Relaxed structures: Re3S4Cl

Biaxial strain was applied to Re3S4Cl in the (001) plane. Positive strain is tensile. Indices refer to the conventional cell of the ordered crystal (P-1). The atoms and the rest of the lattice relaxed, so that the only stress is the imposed one.

Re3S4Cl (P-1), relaxed in PBE+D3(BJ) (VASP):
{"group": "P-1", "cell": {"a": 6.344, "b": 6.396, "c": 8.602, "alpha": 77.54, "beta": 71.06, "gamma": 86.25}, "sites": [["Cl", "2i", 0.3557, 0.7904, 0.0033], ["Re", "2i", 0.1105, 0.2359, 0.4616], ["Re", "2i", 0.1583, 0.6287, 0.2786], ["Re", "2i", 0.2368, 0.5404, 0.5704], ["S", "2i", 0.0302, 0.3349, 0.1992], ["S", "2i", 0.1766, 0.1785, 0.7277], ["S", "2i", 0.281, 0.893, 0.3949], ["S", "2i", 0.4667, 0.4034, 0.315]]}

Re3S4Cl (P-1), -3% biaxial strain in the (001) plane, relaxed in PBE+D3(BJ) (VASP):
{"group": "P-1", "cell": {"a": 6.154, "b": 6.204, "c": 8.723, "alpha": 78.9, "beta": 72.11, "gamma": 86.25}, "sites": [["Cl", "2i", 0.349, 0.7831, 0.0119], ["Re", "2i", 0.1092, 0.2279, 0.4627], ["Re", "2i", 0.1564, 0.6252, 0.2818], ["Re", "2i", 0.2452, 0.5408, 0.5679], ["S", "2i", 0.0187, 0.3202, 0.2071], ["S", "2i", 0.1871, 0.1729, 0.7218], ["S", "2i", 0.2962, 0.8903, 0.3927], ["S", "2i", 0.4676, 0.391, 0.3122]]}

Re3S4Cl (P-1), -1.5% biaxial strain in the (001) plane, relaxed in PBE+D3(BJ) (VASP):
{"group": "P-1", "cell": {"a": 6.249, "b": 6.3, "c": 8.666, "alpha": 78.15, "beta": 71.53, "gamma": 86.25}, "sites": [["Cl", "2i", 0.3526, 0.7869, 0.0075], ["Re", "2i", 0.1097, 0.2318, 0.4621], ["Re", "2i", 0.1574, 0.6271, 0.2803], ["Re", "2i", 0.2412, 0.5405, 0.5689], ["S", "2i", 0.0242, 0.328, 0.2034], ["S", "2i", 0.1818, 0.1753, 0.7245], ["S", "2i", 0.2889, 0.8919, 0.3935], ["S", "2i", 0.4673, 0.3974, 0.3135]]}

Re3S4Cl (P-1), +1.5% biaxial strain in the (001) plane, relaxed in PBE+D3(BJ) (VASP):
{"group": "P-1", "cell": {"a": 6.439, "b": 6.492, "c": 8.534, "alpha": 77.02, "beta": 70.63, "gamma": 86.26}, "sites": [["Cl", "2i", 0.3585, 0.7938, 0.9992], ["Re", "2i", 0.1113, 0.2401, 0.4612], ["Re", "2i", 0.1593, 0.63, 0.2768], ["Re", "2i", 0.2319, 0.5405, 0.5722], ["S", "2i", 0.0366, 0.3412, 0.1948], ["S", "2i", 0.1713, 0.1821, 0.7313], ["S", "2i", 0.2729, 0.8936, 0.3968], ["S", "2i", 0.4658, 0.4092, 0.3166]]}

Re3S4Cl (P-1), +3% biaxial strain in the (001) plane, relaxed in PBE+D3(BJ) (VASP):
{"group": "P-1", "cell": {"a": 6.534, "b": 6.588, "c": 8.458, "alpha": 76.55, "beta": 70.25, "gamma": 86.26}, "sites": [["Cl", "2i", 0.3615, 0.7973, 0.9948], ["Re", "2i", 0.1123, 0.2443, 0.4608], ["Re", "2i", 0.1605, 0.6313, 0.2747], ["Re", "2i", 0.2265, 0.5406, 0.5746], ["S", "2i", 0.0441, 0.3471, 0.1898], ["S", "2i", 0.1657, 0.1858, 0.7356], ["S", "2i", 0.2643, 0.8937, 0.3993], ["S", "2i", 0.4647, 0.4148, 0.3186]]}

Re3S4Cl (P-1), +3% biaxial strain in the (001) plane, other dimensions held, relaxed in PBE+D3(BJ) (VASP):
{"group": "P-1", "cell": {"a": 6.534, "b": 6.588, "c": 8.64, "alpha": 77.22, "beta": 70.55, "gamma": 86.26}, "sites": [["Cl", "2i", 0.3547, 0.7894, 0.0057], ["Re", "2i", 0.1117, 0.2439, 0.4614], ["Re", "2i", 0.158, 0.6282, 0.2799], ["Re", "2i", 0.228, 0.5416, 0.5719], ["S", "2i", 0.0395, 0.3428, 0.1979], ["S", "2i", 0.169, 0.189, 0.7286], ["S", "2i", 0.2637, 0.8922, 0.401], ["S", "2i", 0.4634, 0.4117, 0.3214]]}
